Relaxed structures: Ga5AlN5P

A uniaxial stress strained Ga5AlN5P along [010]. Positive strain is tensile. Indices refer to the conventional cell of the ordered crystal (Cm). The atoms and the rest of the lattice relaxed, so that the only stress is the imposed one.

Ga5AlN5P (Cm), relaxed in r2SCAN+rVV10 (VASP):
{"group": "Cm", "cell": {"a": 12.121, "b": 3.285, "c": 7.822, "beta": 106.08}, "sites": [["Al", "2a", 0.0918, 0, 0.2423], ["Ga", "2a", 0.0553, 0, 0.6161], ["Ga", "2a", 0.2256, 0.5, 0.9054], ["Ga", "2a", 0.2786, 0.5, 0.5493], ["Ga", "2a", 0.3964, 0, 0.296], ["Ga", "2a", 0.4508, 0, 0.8929], ["N", "2a", 0.0129, 0.5, 0.1654], ["N", "2a", 0.0674, 0.5, 0.7535], ["N", "2a", 0.1787, 0, 0.4885], ["N", "2a", 0.3572, 0.5, 0.8082], ["N", "2a", 0.4075, 0.5, 0.4387], ["P", "2a", 0.2278, 0, 0.0937]]}

Ga5AlN5P (Cm), -0.5% uniaxial strain along [010], relaxed in PBE (VASP):
{"group": "Cm", "cell": {"a": 12.283, "b": 3.301, "c": 7.93, "beta": 106.01}, "sites": [["Al", "2a", 0.0923, 0, 0.242], ["Ga", "2a", 0.0553, 0, 0.6156], ["Ga", "2a", 0.225, 0.5, 0.9061], ["Ga", "2a", 0.2785, 0.5, 0.5487], ["Ga", "2a", 0.3971, 0, 0.2958], ["Ga", "2a", 0.4502, 0, 0.8921], ["N", "2a", 0.0132, 0.5, 0.1652], ["N", "2a", 0.0677, 0.5, 0.7544], ["N", "2a", 0.1782, 0, 0.4873], ["N", "2a", 0.356, 0.5, 0.8078], ["N", "2a", 0.4079, 0.5, 0.4393], ["P", "2a", 0.2285, 0, 0.0956]]}

Ga5AlN5P (Cm), -0.5% uniaxial strain along [010], relaxed in r2SCAN+rVV10 (VASP):
{"group": "Cm", "cell": {"a": 12.137, "b": 3.267, "c": 7.831, "beta": 106.03}, "sites": [["Al", "2a", 0.092, 0, 0.2422], ["Ga", "2a", 0.0553, 0, 0.616], ["Ga", "2a", 0.2255, 0.5, 0.9052], ["Ga", "2a", 0.2787, 0.5, 0.5492], ["Ga", "2a", 0.3965, 0, 0.2958], ["Ga", "2a", 0.4508, 0, 0.8928], ["N", "2a", 0.0127, 0.5, 0.165], ["N", "2a", 0.0675, 0.5, 0.7542], ["N", "2a", 0.1784, 0, 0.4882], ["N", "2a", 0.3569, 0.5, 0.8079], ["N", "2a", 0.4077, 0.5, 0.4392], ["P", "2a", 0.2281, 0, 0.0944]]}

Ga5AlN5P (Cm), +0.5% uniaxial strain along [010], relaxed in PBE (VASP):
{"group": "Cm", "cell": {"a": 12.255, "b": 3.334, "c": 7.915, "beta": 106.11}, "sites": [["Al", "2a", 0.0919, 0, 0.2423], ["Ga", "2a", 0.0553, 0, 0.6159], ["Ga", "2a", 0.2252, 0.5, 0.9065], ["Ga", "2a", 0.2784, 0.5, 0.5488], ["Ga", "2a", 0.397, 0, 0.2961], ["Ga", "2a", 0.4503, 0, 0.8922], ["N", "2a", 0.0136, 0.5, 0.1661], ["N", "2a", 0.0674, 0.5, 0.7533], ["N", "2a", 0.1786, 0, 0.4879], ["N", "2a", 0.3566, 0.5, 0.8085], ["N", "2a", 0.4077, 0.5, 0.4383], ["P", "2a", 0.2279, 0, 0.0943]]}

Ga5AlN5P (Cm), +0.5% uniaxial strain along [010], relaxed in r2SCAN+rVV10 (VASP):
{"group": "Cm", "cell": {"a": 12.107, "b": 3.3, "c": 7.815, "beta": 106.13}, "sites": [["Al", "2a", 0.0916, 0, 0.2424], ["Ga", "2a", 0.0553, 0, 0.6162], ["Ga", "2a", 0.2256, 0.5, 0.9056], ["Ga", "2a", 0.2786, 0.5, 0.5494], ["Ga", "2a", 0.3963, 0, 0.2962], ["Ga", "2a", 0.4509, 0, 0.8928], ["N", "2a", 0.0131, 0.5, 0.1659], ["N", "2a", 0.0673, 0.5, 0.7528], ["N", "2a", 0.1789, 0, 0.4888], ["N", "2a", 0.3576, 0.5, 0.8086], ["N", "2a", 0.4074, 0.5, 0.4382], ["P", "2a", 0.2275, 0, 0.093]]}

Ga5AlN5P (Cm), +1% uniaxial strain along [010], relaxed in PBE (VASP):
{"group": "Cm", "cell": {"a": 12.241, "b": 3.351, "c": 7.907, "beta": 106.16}, "sites": [["Al", "2a", 0.0917, 0, 0.2424], ["Ga", "2a", 0.0554, 0, 0.616], ["Ga", "2a", 0.2252, 0.5, 0.9066], ["Ga", "2a", 0.2784, 0.5, 0.5488], ["Ga", "2a", 0.3969, 0, 0.2963], ["Ga", "2a", 0.4504, 0, 0.8922], ["N", "2a", 0.0139, 0.5, 0.1665], ["N", "2a", 0.0673, 0.5, 0.7527], ["N", "2a", 0.1788, 0, 0.4882], ["N", "2a", 0.3569, 0.5, 0.8088], ["N", "2a", 0.4075, 0.5, 0.4379], ["P", "2a", 0.2276, 0, 0.0936]]}

Ga5AlN5P (Cm), +1% uniaxial strain along [010], relaxed in r2SCAN+rVV10 (VASP):
{"group": "Cm", "cell": {"a": 12.091, "b": 3.317, "c": 7.808, "beta": 106.2}, "sites": [["Al", "2a", 0.0913, 0, 0.2425], ["Ga", "2a", 0.0553, 0, 0.6164], ["Ga", "2a", 0.2259, 0.5, 0.906], ["Ga", "2a", 0.2785, 0.5, 0.5494], ["Ga", "2a", 0.3962, 0, 0.2964], ["Ga", "2a", 0.4511, 0, 0.8928], ["N", "2a", 0.0133, 0.5, 0.1663], ["N", "2a", 0.0672, 0.5, 0.7522], ["N", "2a", 0.1791, 0, 0.4891], ["N", "2a", 0.358, 0.5, 0.8089], ["N", "2a", 0.4071, 0.5, 0.4376], ["P", "2a", 0.2271, 0, 0.0923]]}

Ga5AlN5P (Cm), +1% uniaxial strain along [010], other dimensions held, relaxed in PBE (VASP):
{"group": "Cm", "cell": {"a": 12.269, "b": 3.351, "c": 7.922, "beta": 106.06}, "sites": [["Al", "2a", 0.0919, 0, 0.2422], ["Ga", "2a", 0.0553, 0, 0.6159], ["Ga", "2a", 0.225, 0.5, 0.9067], ["Ga", "2a", 0.2784, 0.5, 0.5489], ["Ga", "2a", 0.3971, 0, 0.2963], ["Ga", "2a", 0.4501, 0, 0.892], ["N", "2a", 0.0139, 0.5, 0.1664], ["N", "2a", 0.0674, 0.5, 0.753], ["N", "2a", 0.1787, 0, 0.4879], ["N", "2a", 0.3565, 0.5, 0.8086], ["N", "2a", 0.4077, 0.5, 0.4381], ["P", "2a", 0.228, 0, 0.094]]}

Ga5AlN5P (Cm), +1% uniaxial strain along [010], other dimensions held, relaxed in r2SCAN+rVV10 (VASP):
{"group": "Cm", "cell": {"a": 12.122, "b": 3.317, "c": 7.823, "beta": 106.08}, "sites": [["Al", "2a", 0.0915, 0, 0.2424], ["Ga", "2a", 0.0552, 0, 0.6163], ["Ga", "2a", 0.2256, 0.5, 0.906], ["Ga", "2a", 0.2785, 0.5, 0.5494], ["Ga", "2a", 0.3964, 0, 0.2963], ["Ga", "2a", 0.4508, 0, 0.8927], ["N", "2a", 0.0134, 0.5, 0.1662], ["N", "2a", 0.0673, 0.5, 0.7526], ["N", "2a", 0.1789, 0, 0.4889], ["N", "2a", 0.3576, 0.5, 0.8087], ["N", "2a", 0.4073, 0.5, 0.4379], ["P", "2a", 0.2275, 0, 0.0928]]}
